Computed properties of SrSiO3 (P212121)

SrSiO3 was modelled from BaSiO3 (P212121) by replacing Ba by Sr.

How was it computed?
Our DFT code relaxed the cell in r2SCAN, with our DFT code's soft PAW datasets, plane waves to 500 eV, Gaussian smearing of 0.02 eV. That geometry also served for the hybrid HSE06 (our DFT code).

Computing times, on virtual CPUs of a shared AMD EPYC server
Method | k-points | One run
r2SCAN (our DFT code) | 5×4×2 | 62 s on 1 CPU
r2SCAN (our DFT code, second run) | 5×4×2 | 41 s on 1 CPU
TASK (VASP) | 5×4×2 | not given
HSE06 (our DFT code) | 3×2×1 | 43 s on 1 CPU
Hartree-Fock+SOC (our DFT code) | 3×2×1 | 9 min on 2 CPUs
One run is the wall time to compute the 20-atom cell from scratch, at fixed geometry with those k-points, plus any analysis of its bands, orbitals and charges, which differs between methods.

Where are the atoms?
The crystal is orthorhombic (P212121). Its primitive cell in extended XYZ format, in Å:
20
Lattice="4.415 0 0 0 5.3674 0 0 0 11.9978" pbc="T T T"
O 0.86 1.509 6.574
O 1.348 3.858 0.575
O 3.067 1.175 5.424
O 3.555 4.193 11.423
O 1.033 0.556 10.935
O 1.174 4.811 4.936
O 3.241 2.128 1.062
O 3.382 3.24 7.061
O 1.112 3.364 9.885
O 1.095 2.004 3.886
O 3.32 4.687 2.112
O 3.303 0.68 8.111
Si 0.761 4.353 11.087
Si 1.447 1.015 5.088
Si 2.968 3.698 0.911
Si 3.654 1.669 6.909
Sr 0.969 0.964 1.664
Sr 1.239 4.403 7.663
Sr 3.176 1.719 10.334
Sr 3.446 3.648 4.335

What does the calculation predict?
Band gap (eV): r2SCAN gives 5.44, HSE06 gives 6.49
Formation energy (eV/atom): r2SCAN gives −3.228
Volume per atom (Å³): r2SCAN gives 14.22
Mean static permittivity: r2SCAN gives 9.9

In r2SCAN the gap is indirect; the valence edge is mainly O p; the conduction edge is mainly Sr s and O s. Hartree-Fock typically makes a semiconductor's gap 5.9 eV too wide. Hartree-Fock+SOC in our DFT code disagrees on the band gap, giving 14.89 eV.

What has been measured?
A sample of this composition has been made, with a cell that fits P21/c (Machida et al., 1982).

What is known of its stability?
At 0 K, r2SCAN finds no imaginary vibration at the zone centre.